Crystal record: Cd4Mg4Se3Te5 (Pm)

Cd4Mg4Se3Te5 was modelled from Cd4Zn4Se3Te5 (Pm; itself made from ZnTe by substitution) by replacing Zn by Mg.

Method
Structure relaxed by r2SCAN in the program VASP. Also run on that structure: the hybrid HSE06@PBE (GPAW). Relaxed separately: PBEsol (VASP).

Computing times, on virtual CPUs of a shared server
Method | k-points | One run
r2SCAN (VASP) | 4×7×2 | not given
r2SCAN (GPAW) | 4×7×2 | 8.1 min on 8 CPUs
PBEsol (VASP) | 4×7×2 | not given
GLLB-SC (GPAW) | 4×7×2 | 3.7 min on 4 CPUs
HSE06@PBE (GPAW) | 2×4×1 | 3.2 min on 4 CPUs
One run is the wall time to compute the 16-atom cell from scratch, at fixed geometry with those k-points, plus any analysis of its bands, orbitals and charges, which differs between methods.

Spin-orbit coupling is left out of the properties listed below, though the crystal holds Te.

Structure
The crystal is monoclinic (Pm). Its primitive cell in extended XYZ format, in Å:
16
Lattice="7.7324 0 -0.0109 0 4.4891 0 -2.5979 0 14.6182" pbc="T T T"
Mg 2.692 0 12.848
Mg 6.278 2.245 1.7
Mg 5.265 0 9.254
Mg 3.862 2.245 5.536
Se -0.06 0 8.287
Se 5.222 0 0.84
Se 5.088 0 11.83
Cd 1.223 2.245 9.088
Cd -0.049 0 5.6
Cd -1.397 2.245 12.68
Cd 2.673 0 1.739
Te 1.32 2.245 11.917
Te 6.394 2.245 4.487
Te 3.935 2.245 8.288
Te 2.587 0 4.581
Te 1.208 2.245 0.869

Stability
At 0 K, the machine-learned potential PET-OMat-S finds no imaginary vibration in a supercell of 64 atoms.

Properties
Property | r2SCAN | HSE06@PBE | PBEsol
Band gap (eV) | 1.64 | 1.85 | 1.09
Formation energy (eV/atom) | −0.906 | n/a | −0.691
Volume per atom (Å³) | 31.71 | n/a | 31.17
Harmonic-mean electron mass (m_e) | 0.167 | n/a | 0.125
Harmonic-mean hole mass (m_e) | 0.41 | n/a | 0.34

In r2SCAN the gap is direct; the valence edge is mainly Te p; the conduction edge is mainly Cd s and Te s.